Crystal record: AgCu4NiSn2 (R3m)

The starting structure is that of Cu3Sn (Fm-3m), with 1/6 of the Cu replaced by Ag and 1/6 of the Cu replaced by Ni in one ordered arrangement.

PBEsol: plane-wave DFT (VASP), gave the structure
PET-OMat-S: machine-learned potential, relaxed for itself

Computing times, on virtual CPUs of a shared server
Method | k-points | One run
PBEsol (VASP) | 10×10×10 | 4.3 min on 2 CPUs
PET-OMat-S | n/a | under 1 s on 1 CPU
One run is the wall time to compute the 8-atom cell from scratch, at fixed geometry with those k-points, plus any analysis of its bands, orbitals and charges, which differs between methods.

A machine-learned potential finds that this structure, once disturbed, distorts and gains at least 49 meV per atom. The density of states is a broadened average over interpolated bands, and can be 20% or more from the value at the Fermi level itself. The properties listed below are for a state with no moment on Ni. The k-mesh alone can make changes of about 3% in the density of states, so its trend here is hardly resolved.

data_AgCu4NiSn2
_symmetry_space_group_name_H-M 'R3m'
_symmetry_Int_Tables_number 160
_cell_length_a 4.325
_cell_length_b 4.325
_cell_length_c 21.307
_cell_angle_alpha 90
_cell_angle_beta 90
_cell_angle_gamma 120
loop_
_atom_site_label
_atom_site_fract_x
_atom_site_fract_y
_atom_site_fract_z
Ni1 0 0 0.1283
Cu1 0 0 0.2449
Cu2 0 0 0.8767
Cu3 0 0 0.7544
Cu4 0 0 0.3717
Ag1 0 0 0.6222
Sn1 0 0 0.0082
Sn2 0 0 0.4935

Property | Method and value
Formation energy (eV/atom) | PBEsol gives 0.017, PET-OMat-S gives 0.039
Volume per atom (Å³) | PBEsol gives 14.38, PET-OMat-S gives 15.05
Density of states at E_F (states/eV per atom) | PBEsol gives 0.31

It has no band gap in PBEsol.

At 0 K, PET-OMat-S finds almost no stiffness against one strain.